Relaxed structures: TiAu6Zn

In TiAu6Zn, every Ti atom was replaced by Sc or Nb. Each began in the structure of TiAu6Zn, and the atoms and the lattice relaxed within its symmetry.

TiAu6Zn (P4/mmm), spin-polarized, relaxed in PBEsol (our DFT code):
{"group": "P4/mmm", "cell": {"a": 5.899, "c": 3.811}, "sites": [["Au", "2f", 0, 0.5, 0], ["Au", "4k", 0.2477, 0.2477, 0.5], ["Ti", "1a", 0, 0, 0], ["Zn", "1c", 0.5, 0.5, 0]]}

TiAu6Zn (P4/mmm), spin-polarized, relaxed in LDA (VASP):
{"group": "P4/mmm", "cell": {"a": 5.86, "c": 3.777}, "sites": [["Au", "2f", 0, 0.5, 0], ["Au", "4k", 0.2481, 0.2481, 0.5], ["Ti", "1a", 0, 0, 0], ["Zn", "1c", 0.5, 0.5, 0]]}

TiAu6Zn (P4/mmm), spin-polarized, relaxed in r2SCAN (VASP) (doubtful):
{"group": "P4/mmm", "cell": {"a": 5.764, "c": 4.115}, "sites": [["Au", "2f", 0, 0.5, 0], ["Au", "4k", 0.2496, 0.2496, 0.5], ["Ti", "1a", 0, 0, 0], ["Zn", "1c", 0.5, 0.5, 0]]}

TiAu6Zn (P4/mmm), spin-polarized, relaxed in HSE06 (our DFT code) (doubtful):
{"group": "P4/mmm", "cell": {"a": 5.779, "c": 4.121}, "sites": [["Au", "2f", 0, 0.5, 0], ["Au", "4k", 0.2497, 0.2497, 0.5], ["Ti", "1a", 0, 0, 0], ["Zn", "1c", 0.5, 0.5, 0]]}

ScAu6Zn (P4/mmm), relaxed in LDA (VASP):
{"group": "P4/mmm", "cell": {"a": 5.725, "c": 4.04}, "sites": [["Au", "2f", 0, 0.5, 0], ["Au", "4k", 0.2519, 0.2519, 0.5], ["Sc", "1a", 0, 0, 0], ["Zn", "1c", 0.5, 0.5, 0]]}

ScAu6Zn (P4/mmm), relaxed in r2SCAN (VASP):
{"group": "P4/mmm", "cell": {"a": 5.868, "c": 4.06}, "sites": [["Au", "2f", 0, 0.5, 0], ["Au", "4k", 0.2524, 0.2524, 0.5], ["Sc", "1a", 0, 0, 0], ["Zn", "1c", 0.5, 0.5, 0]]}

ScAu6Zn (P4/mmm), relaxed in HSE06 (our DFT code):
{"group": "P4/mmm", "cell": {"a": 5.778, "c": 4.196}, "sites": [["Au", "2f", 0, 0.5, 0], ["Au", "4k", 0.2512, 0.2512, 0.5], ["Sc", "1a", 0, 0, 0], ["Zn", "1c", 0.5, 0.5, 0]]}

NbAu6Zn (P4/mmm), unstable to distortion according to a learned potential, relaxed in LDA (VASP):
{"group": "P4/mmm", "cell": {"a": 6.843, "c": 2.824}, "sites": [["Au", "2f", 0, 0.5, 0], ["Au", "4k", 0.2586, 0.2586, 0.5], ["Nb", "1a", 0, 0, 0], ["Zn", "1c", 0.5, 0.5, 0]]}

NbAu6Zn (P4/mmm), unstable to distortion according to a learned potential, relaxed in r2SCAN (VASP):
{"group": "P4/mmm", "cell": {"a": 6.999, "c": 2.837}, "sites": [["Au", "2f", 0, 0.5, 0], ["Au", "4k", 0.256, 0.256, 0.5], ["Nb", "1a", 0, 0, 0], ["Zn", "1c", 0.5, 0.5, 0]]}

NbAu6Zn (P4/mmm), unstable to distortion according to a learned potential, relaxed in HSE06 (our DFT code):
{"group": "P4/mmm", "cell": {"a": 6.994, "c": 2.841}, "sites": [["Au", "2f", 0, 0.5, 0], ["Au", "4k", 0.2546, 0.2546, 0.5], ["Nb", "1a", 0, 0, 0], ["Zn", "1c", 0.5, 0.5, 0]]}

ScAu6Zn (P4/mmm), held on the lattice of TiAu6Zn, relaxed in PBEsol (our DFT code):
{"group": "P4/mmm", "cell": {"a": 5.899, "c": 3.812}, "sites": [["Au", "2f", 0, 0.5, 0], ["Au", "4k", 0.2542, 0.2542, 0.5], ["Sc", "1a", 0, 0, 0], ["Zn", "1c", 0.5, 0.5, 0]]}

ScAu6Zn (P4/mmm), held on the lattice of TiAu6Zn, relaxed in LDA (VASP):
{"group": "P4/mmm", "cell": {"a": 5.861, "c": 3.776}, "sites": [["Au", "2f", 0, 0.5, 0], ["Au", "4k", 0.2543, 0.2543, 0.5], ["Sc", "1a", 0, 0, 0], ["Zn", "1c", 0.5, 0.5, 0]]}

ScAu6Zn (P4/mmm), held on the lattice of TiAu6Zn, relaxed in r2SCAN (VASP) (doubtful: it relaxed to a cell whose proportions differ from the given one's by over 8%):
{"group": "P4/mmm", "cell": {"a": 5.762, "c": 4.117}, "sites": [["Au", "2f", 0, 0.5, 0], ["Au", "4k", 0.252, 0.252, 0.5], ["Sc", "1a", 0, 0, 0], ["Zn", "1c", 0.5, 0.5, 0]]}

ScAu6Zn (P4/mmm), held on the lattice of TiAu6Zn, relaxed in HSE06 (our DFT code) (doubtful: it relaxed to a cell whose proportions differ from the given one's by over 8%):
{"group": "P4/mmm", "cell": {"a": 5.779, "c": 4.121}, "sites": [["Au", "2f", 0, 0.5, 0], ["Au", "4k", 0.2517, 0.2517, 0.5], ["Sc", "1a", 0, 0, 0], ["Zn", "1c", 0.5, 0.5, 0]]}
